Relaxed structures: TiSiO4

One point defect at a time was put into TiSiO4: O vacancy (next to 1 Si and 2 Ti); Si vacancy; Ti-on-Si antisite. The perfect cell has 24 atoms. Its lattice was held, and the atoms relaxed.

A neutral O vacancy (next to 1 Si and 2 Ti) in TiSiO4 (Cmmm), 24-atom cell, relaxed in PBEsol (Quantum ESPRESSO):
{"group": "Imm2", "cell": {"a": 6.296, "b": 11.133, "c": 6.239}, "sites": [["O", "2a", 0, 0, 0.2237], ["O", "2a", 0, 0, 0.7739], ["O", "2b", 0, 0.5, 0.8191], ["O", "4d", 0, 0.2471, 0.7748], ["O", "4d", 0, 0.2471, 0.2168], ["O", "8e", 0.1792, 0.3825, 0.4941], ["O", "8e", 0.1889, 0.1261, 0.5012], ["Si", "2a", 0, 0, 0.4992], ["Si", "2b", 0, 0.5, 0.5509], ["Si", "4d", 0, 0.2502, 0.493], ["Ti", "4d", 0, 0.1156, 0.9987], ["Ti", "4d", 0, 0.3543, 0.9878]]}

A neutral Si vacancy in TiSiO4 (Cmmm), 24-atom cell, spin-polarized, relaxed in PBEsol (Quantum ESPRESSO):
{"group": "C2/m", "cell": {"a": 12.79, "b": 6.239, "c": 6.296, "beta": 119.49}, "sites": [["O", "4g", 0, 0.2, 0], ["O", "4h", 0, 0.2935, 0.5], ["O", "4i", 0.1165, 0, 0.4314], ["O", "4i", 0.1214, 0, 0.8021], ["O", "4i", 0.1496, 0.5, 0.978], ["O", "4i", 0.1582, 0.5, 0.3849], ["O", "8j", 0.2454, 0.2862, 0.7356], ["Si", "2c", 0, 0, 0.5], ["Si", "4i", 0.239, 0, 0.7269], ["Ti", "4i", 0.1166, 0, 0.1145], ["Ti", "4i", 0.1223, 0.5, 0.672]]}

A neutral Ti-on-Si antisite in TiSiO4 (Cmmm), 24-atom cell, relaxed in PBEsol (Quantum ESPRESSO):
{"group": "Immm", "cell": {"a": 6.239, "b": 6.296, "c": 11.133}, "sites": [["O", "4e", 0.2085, 0, 0], ["O", "4f", 0.198, 0, 0.5], ["O", "8l", 0, 0.31, 0.1378], ["O", "8l", 0, 0.3167, 0.3779], ["O", "8m", 0.2113, 0, 0.2497], ["Si", "2b", 0, 0.5, 0.5], ["Si", "4j", 0, 0.5, 0.2552], ["Ti", "2d", 0, 0.5, 0], ["Ti", "4i", 0, 0, 0.1256], ["Ti", "4i", 0, 0, 0.3728]]}
